Relaxed structures: Ca2Al2O5

In Ca2Al2O5, one Al atom in 8 (4-fold site) was replaced by Ge or Cd. All runs used one cell of 36 atoms, in which the atoms and the lattice relaxed.

Ca2Al2O5 (Ima2), relaxed in r2SCAN0:
{"group": "Ima2", "cell": {"a": 14.309, "b": 5.376, "c": 5.2}, "sites": [["Al", "4a", 0, 0, 0.4904], ["Al", "4b", 0.25, 0.5747, 0.0397], ["Ca", "8c", 0.1072, 0.0244, 0.9967], ["O", "4b", 0.25, 0.637, 0.3756], ["O", "8c", 0.0102, 0.7478, 0.2413], ["O", "8c", 0.1413, 0.0555, 0.4764]]}

Ge substituting for Al (4-fold site) in Ca2Al2O5 (Ima2), 1 in 8, spin-polarized, relaxed in r2SCAN:
36
Lattice="0 5.3222 5.1952 0 -5.3381 5.2115 7.392 2.6691 -2.6058" pbc="T T T"
O 5.289 2.361 -0.076
Al 7.246 2.662 -0.05
Ca 1.591 0.044 0.045
Ca 5.801 0.044 0.045
O 7.205 3.993 1.241
O 3.696 3.356 1.982
O 5.28 5.625 2.449
O 2.113 0.267 2.484
O 5.279 0.267 2.484
Al 7.289 5.35 2.545
Ca 1.575 2.525 2.589
Ca 5.817 2.525 2.589
Al 3.696 -0.404 2.791
Al 3.696 4.937 2.779
O 0.135 4.013 3.846
O 7.257 4.013 3.846
O 0.143 -1.319 3.866
O 7.249 -1.319 3.866
O 3.696 -0.764 4.546
O 3.696 4.551 4.551
O 2.103 -2.977 5.136
Ca 1.585 0.146 5.128
Ca 5.807 0.146 5.128
Al 0.146 -2.676 5.161
O 1.871 2.514 5.169
O 5.521 2.514 5.169
Ge 3.696 2.838 5.287
Al 3.696 -2.299 5.438
O 0.187 -1.346 6.452
O 0.028 4.004 6.465
O 7.364 4.004 6.465
O 3.696 3.338 7.095
O 2.112 0.287 7.661
Ca 1.563 2.587 7.717
Ca 5.829 2.587 7.717
Al 0.103 0.012 7.757

Ge substituting for Al (4-fold site) in Ca2Al2O5 (Ima2), 1 in 8, spin-polarized, relaxed in PBEsol:
36
Lattice="0 5.3314 5.1947 0 -5.3434 5.207 7.3611 2.6717 -2.6035" pbc="T T T"
O 5.273 2.357 -0.084
Al 7.24 2.667 -0.051
Ca 1.58 0.061 0.04
Ca 5.781 0.061 0.04
O 7.168 3.996 1.242
O 3.681 3.352 1.995
O 5.266 5.644 2.442
O 2.086 0.275 2.483
O 5.275 0.275 2.483
Al 7.257 5.356 2.545
Ca 1.566 2.527 2.587
Ca 5.795 2.527 2.587
Al 3.681 -0.393 2.795
Al 3.681 4.951 2.778
O 0.15 4.019 3.847
O 7.211 4.019 3.847
O 0.147 -1.319 3.863
O 7.214 -1.319 3.863
O 3.681 -0.742 4.561
O 3.681 4.588 4.564
O 2.089 -2.987 5.123
Ca 1.571 0.143 5.13
Ca 5.79 0.143 5.13
Al 0.121 -2.677 5.156
O 1.86 2.482 5.157
O 5.501 2.482 5.157
Ge 3.681 2.852 5.287
Al 3.681 -2.299 5.434
O 0.193 -1.347 6.449
O 0.044 4.009 6.462
O 7.317 4.01 6.462
O 3.681 3.345 7.111
O 2.095 0.301 7.649
Ca 1.555 2.586 7.716
Ca 5.806 2.586 7.716
Al 0.104 0.012 7.752

Ge substituting for Al (4-fold site) in Ca2Al2O5 (Ima2), 1 in 8, spin-polarized, relaxed in r2SCAN+D3(BJ)-ATM:
36
Lattice="0 5.3069 5.1804 0 -5.3215 5.1954 7.3783 2.6607 -2.5977" pbc="T T T"
O 5.279 2.352 -0.08
Ca 1.589 0.042 0.043
Ca 5.789 0.042 0.043
Al 7.234 2.654 -0.05
O 7.188 3.981 1.237
O 3.689 3.34 1.981
O 5.271 5.608 2.444
O 2.107 0.266 2.478
O 5.271 0.266 2.478
Al 7.274 5.335 2.537
Ca 1.571 2.52 2.583
Ca 5.807 2.52 2.583
Al 3.689 -0.402 2.784
Al 3.689 4.923 2.774
O 0.131 4.002 3.834
O 7.247 4.002 3.834
O 0.142 -1.314 3.855
O 7.236 -1.314 3.855
O 3.689 -0.758 4.537
O 3.689 4.537 4.543
O 2.099 -2.969 5.115
Al 0.144 -2.667 5.146
Ca 1.583 0.148 5.112
Ca 5.795 0.148 5.112
O 1.867 2.512 5.144
O 5.512 2.512 5.144
Ge 3.689 2.823 5.274
Al 3.689 -2.294 5.423
O 0.19 -1.34 6.433
O 0.03 3.993 6.447
O 7.348 3.993 6.447
O 3.689 3.324 7.078
O 2.107 0.286 7.639
Al 0.105 0.014 7.733
Ca 1.561 2.583 7.7
Ca 5.818 2.583 7.7

Ge substituting for Al (4-fold site) in Ca2Al2O5 (Ima2), 1 in 8, spin-polarized, relaxed in r2SCAN0:
36
Lattice="0 5.2928 5.1672 0 -5.3094 5.1843 7.3589 2.6547 -2.5921" pbc="T T T"
O 5.265 2.35 -0.074
Al 7.215 2.647 -0.05
Ca 1.582 0.04 0.04
Ca 5.776 0.04 0.04
O 7.177 3.972 1.233
O 3.679 3.336 1.97
O 5.255 5.587 2.444
O 2.107 0.262 2.471
O 5.252 0.262 2.471
Al 7.263 5.322 2.531
Ca 1.564 2.514 2.574
Ca 5.795 2.514 2.574
Al 3.679 -0.404 2.776
Al 3.679 4.904 2.767
O 0.141 -1.312 3.846
O 7.218 -1.312 3.846
O 0.122 3.992 3.823
O 7.237 3.992 3.823
O 3.679 -0.77 4.517
O 3.679 4.508 4.525
O 2.094 -2.959 5.11
Al 0.144 -2.662 5.134
Ca 1.581 0.149 5.102
Ca 5.778 0.149 5.102
O 1.869 2.518 5.135
O 5.49 2.518 5.135
Ge 3.679 2.822 5.268
Al 3.679 -2.29 5.41
O 0.182 -1.337 6.418
O 0.027 3.983 6.431
O 7.331 3.983 6.431
O 3.679 3.321 7.05
O 2.104 0.277 7.628
Al 0.096 0.013 7.715
Ca 1.555 2.573 7.682
Ca 5.804 2.573 7.682

Ge substituting for Al (4-fold site) in Ca2Al2O5 (Ima2), 1 in 8, spin-polarized, relaxed in HSE06:
36
Lattice="0 5.3297 5.1981 0 -5.3458 5.2146 7.3829 2.6729 -2.6073" pbc="T T T"
O 5.28 2.364 -0.077
Al 7.235 2.666 -0.05
Ca 1.588 0.051 0.046
Ca 5.795 0.051 0.046
O 7.195 3.997 1.241
O 3.691 3.362 1.982
O 2.116 0.272 2.484
O 5.267 0.272 2.484
Al 7.282 5.357 2.547
O 5.271 5.633 2.453
Ca 1.572 2.524 2.591
Ca 5.811 2.524 2.591
Al 3.691 -0.405 2.795
Al 3.691 4.94 2.781
O 0.134 4.018 3.848
O 7.249 4.018 3.848
O 0.144 -1.321 3.868
O 7.239 -1.321 3.868
O 3.691 -0.768 4.548
O 3.691 4.552 4.552
O 2.103 -2.982 5.138
Ca 1.582 0.15 5.131
Ca 5.801 0.15 5.131
Al 0.147 -2.68 5.164
O 1.874 2.515 5.167
O 5.509 2.515 5.167
Ge 3.691 2.85 5.296
Al 3.691 -2.299 5.443
O 0.188 -1.348 6.455
O 0.03 4.011 6.469
O 7.353 4.011 6.469
O 3.691 3.346 7.098
O 2.112 0.287 7.667
Ca 1.56 2.584 7.723
Ca 5.823 2.584 7.723
Al 0.1 0.012 7.762

Cd substituting for Al (4-fold site) in Ca2Al2O5 (Ima2), 1 in 8, spin-polarized, relaxed in r2SCAN:
36
Lattice="0 5.3721 5.2068 0 -5.3678 5.2024 7.4503 2.6839 -2.6012" pbc="T T T"
O 5.328 2.437 -0.071
Al 7.26 2.669 -0.063
Ca 1.656 0.087 0.056
Ca 5.794 0.087 0.056
O 7.229 3.991 1.218
O 3.725 3.391 2.035
O 3.725 -2.095 2.315
O 5.35 5.675 2.338
O 2.162 0.262 2.517
O 5.288 0.262 2.517
Al 7.334 5.372 2.525
Ca 1.621 2.518 2.597
Ca 5.83 2.518 2.597
Al 3.725 5.054 2.732
Al 3.725 -0.444 2.904
O 0.102 -1.342 3.841
O 7.348 -1.342 3.841
O 0.205 4.037 3.836
O 7.245 4.037 3.836
O 3.725 4.925 4.497
O 3.725 -0.616 4.709
O 2.123 -2.931 5.131
Al 0.191 -2.699 5.139
Ca 1.563 0.118 5.104
Ca 5.887 0.118 5.104
O 1.757 2.404 5.11
O 5.694 2.404 5.11
Cd 3.725 2.903 5.324
Al 3.725 -2.247 5.45
O 0.222 -1.377 6.42
O 0.014 4.037 6.457
O 7.436 4.037 6.457
O 2.1 0.307 7.54
Al 0.117 0.004 7.727
Ca 1.586 2.6 7.698
Ca 5.864 2.6 7.698

Cd substituting for Al (4-fold site) in Ca2Al2O5 (Ima2), 1 in 8, spin-polarized, relaxed in PBEsol:
36
Lattice="0 5.3861 5.1996 0 -5.3812 5.1945 7.3975 2.6906 -2.5973" pbc="T T T"
O 5.301 2.43 -0.079
Al 7.257 2.677 -0.061
Ca 1.641 0.111 0.042
Ca 5.757 0.111 0.042
O 7.18 4.001 1.222
O 3.699 3.396 2.032
O 3.699 -2.104 2.33
O 5.321 5.699 2.327
O 2.12 0.266 2.504
O 5.278 0.266 2.504
Al 7.297 5.384 2.523
Ca 1.611 2.526 2.595
Ca 5.787 2.526 2.595
Al 3.699 5.068 2.724
Al 3.699 -0.437 2.896
O 0.112 -1.345 3.838
O 7.286 -1.345 3.838
O 0.221 4.05 3.835
O 7.176 4.05 3.835
O 3.699 4.961 4.499
O 3.699 -0.61 4.705
O 2.096 -2.951 5.116
Al 0.14 -2.704 5.133
Ca 1.557 0.118 5.117
Ca 5.841 0.118 5.117
O 1.764 2.374 5.089
O 5.633 2.374 5.089
Cd 3.699 2.95 5.33
Al 3.699 -2.259 5.428
O 0.218 -1.381 6.416
O 0.042 4.043 6.447
O 7.356 4.043 6.447
O 2.076 0.318 7.522
Al 0.101 0.003 7.717
Ca 1.576 2.589 7.696
Ca 5.821 2.589 7.696

Cd substituting for Al (4-fold site) in Ca2Al2O5 (Ima2), 1 in 8, spin-polarized, relaxed in r2SCAN+D3(BJ)-ATM:
36
Lattice="0 5.3549 5.197 0 -5.347 5.1889 7.429 2.6735 -2.5944" pbc="T T T"
O 5.313 2.428 -0.074
Al 7.247 2.659 -0.062
Ca 1.649 0.086 0.054
Ca 5.78 0.086 0.054
O 7.208 3.978 1.218
O 3.715 3.376 2.033
O 3.715 -2.091 2.312
O 5.336 5.657 2.335
O 2.149 0.259 2.51
O 5.28 0.259 2.51
Al 7.307 5.355 2.521
Ca 1.613 2.512 2.588
Ca 5.816 2.512 2.588
Al 3.715 5.037 2.729
Al 3.715 -0.44 2.897
O 0.102 -1.336 3.833
O 7.327 -1.336 3.833
O 0.205 4.024 3.829
O 7.224 4.024 3.829
O 3.715 4.907 4.492
O 3.715 -0.605 4.7
O 2.116 -2.919 5.114
Al 0.182 -2.688 5.127
Ca 1.555 0.116 5.093
Ca 5.874 0.116 5.093
O 1.749 2.399 5.1
O 5.68 2.399 5.1
Cd 3.715 2.888 5.316
Al 3.715 -2.239 5.435
O 0.221 -1.369 6.407
O 0.014 4.024 6.444
O 7.415 4.024 6.444
O 2.093 0.31 7.524
Al 0.122 0.008 7.71
Ca 1.578 2.599 7.687
Ca 5.851 2.599 7.687

Cd substituting for Al (4-fold site) in Ca2Al2O5 (Ima2), 1 in 8, spin-polarized, relaxed in r2SCAN0:
36
Lattice="0 5.3756 5.2454 0 -5.3302 5.1986 7.3525 2.6651 -2.5993" pbc="T T T"
O 5.254 2.429 -0.053
Al 7.187 2.659 -0.053
Ca 1.613 0.103 0.062
Ca 5.739 0.103 0.062
O 7.128 3.981 1.237
O 3.676 3.397 2.048
O 3.676 -2.062 2.297
O 5.28 5.675 2.364
O 2.12 0.264 2.53
O 5.233 0.264 2.53
Ca 1.571 2.508 2.574
Ca 5.781 2.508 2.574
Al 7.197 5.366 2.553
Al 3.676 5.039 2.761
Al 3.676 -0.433 2.913
O 0.105 -1.325 3.849
O 7.248 -1.325 3.849
O 0.212 4.025 3.862
O 7.141 4.025 3.862
O 7.352 6.709 3.896
O 3.676 4.897 4.516
O 3.676 -0.597 4.706
O 2.098 -2.902 5.146
Al 0.165 -2.671 5.145
Ca 1.515 0.113 5.105
Ca 5.837 0.113 5.105
O 1.698 2.429 5.167
O 5.655 2.429 5.167
Cd 3.676 2.939 5.382
Al 3.676 -2.21 5.468
O 0.224 -1.35 6.436
O 2.073 0.345 7.562
Al 0.156 0.035 7.751
Ca 1.54 2.645 7.764
Ca 5.812 2.645 7.764
O 0.001 1.379 9.095

Cd substituting for Al (4-fold site) in Ca2Al2O5 (Ima2), 1 in 8, spin-polarized, relaxed in HSE06:
36
Lattice="0 5.4186 5.2821 0 -5.3729 5.235 7.3646 2.6865 -2.6175" pbc="T T T"
O 5.26 2.437 -0.05
Al 7.199 2.68 -0.052
Ca 1.62 0.114 0.065
Ca 5.745 0.114 0.065
O 7.133 4.01 1.245
O 3.682 3.429 2.059
O 3.682 -2.073 2.316
O 5.288 5.728 2.376
O 2.126 0.277 2.546
O 5.238 0.277 2.546
Ca 1.578 2.52 2.594
Ca 5.787 2.52 2.594
Al 7.209 5.406 2.571
Al 3.682 5.078 2.778
Al 3.682 -0.436 2.936
O 0.112 -1.336 3.877
O 7.253 -1.336 3.877
O 0.22 4.056 3.89
O 7.144 4.056 3.89
O 3.682 4.943 4.541
O 3.682 -0.61 4.737
Ca 1.52 0.12 5.143
Ca 5.845 0.12 5.143
O 2.104 -2.936 5.184
Al 0.165 -2.693 5.183
O 1.705 2.435 5.195
O 5.659 2.435 5.195
Cd 3.682 2.984 5.428
Al 3.682 -2.227 5.507
O 0.231 -1.363 6.48
O 0.005 4.076 6.542
O 7.36 4.076 6.542
O 2.077 0.356 7.61
Al 0.155 0.034 7.806
Ca 1.546 2.655 7.819
Ca 5.819 2.655 7.819
